Orthorhombic HfPdSi2 from first principles

HfPdSi2 was modelled from TiPdSi2 (Pmc21; itself made from TiSi by substitution) by replacing Ti by Hf.

How was it computed?
We optimised the atoms and lattice with plane-wave PBEsol, keeping the symmetry. For comparison we relaxed it with the machine-learned potential PET-OMat-S and r2SCAN.

Computing times, on virtual CPUs of a shared Intel Xeon (Granite Rapids) server
Method | k-points | One run
PBEsol | 10×8×6 | 3.1 min on 2 CPUs
r2SCAN | 10×8×6 | 1.8 min on 4 CPUs
PET-OMat-S | n/a | under 1 s on 1 CPU
One run is the wall time to compute the 8-atom cell from scratch, at fixed geometry with those k-points, plus any analysis of its bands, orbitals and charges, which differs between methods.

The density of states is a broadened average over interpolated bands, and can be 20% or more from the value at the Fermi level itself.

Where are the atoms?
{"space_group": "Pmc21 (No. 26)", "abc_angstrom": [3.661, 4.925, 7.028], "angles": [90, 90, 90], "sites": [["Si", "2a", 0, 0.3991, 0.0521], ["Si", "2b", 0.5, 0.1021, 0.9413], ["Hf", "2a", 0, 0.1103, 0.6687], ["Pd", "2b", 0.5, 0.3873, 0.3379]]}

What is known of its stability?
At 0 K, PET-OMat-S finds no imaginary vibration in a supercell of 32 atoms.

What does the calculation predict?
Formation energy (eV/atom): PBEsol gives −0.527, PET-OMat-S gives −0.483, r2SCAN gives −0.458
Volume per atom (Å³): PBEsol gives 15.84, PET-OMat-S gives 16.32, r2SCAN gives 16.37
Bulk modulus (GPa): PET-OMat-S gives 127
Density of states at E_F (states/eV per atom): PBEsol gives 0.36, r2SCAN gives 0.28

It has no band gap in PBEsol.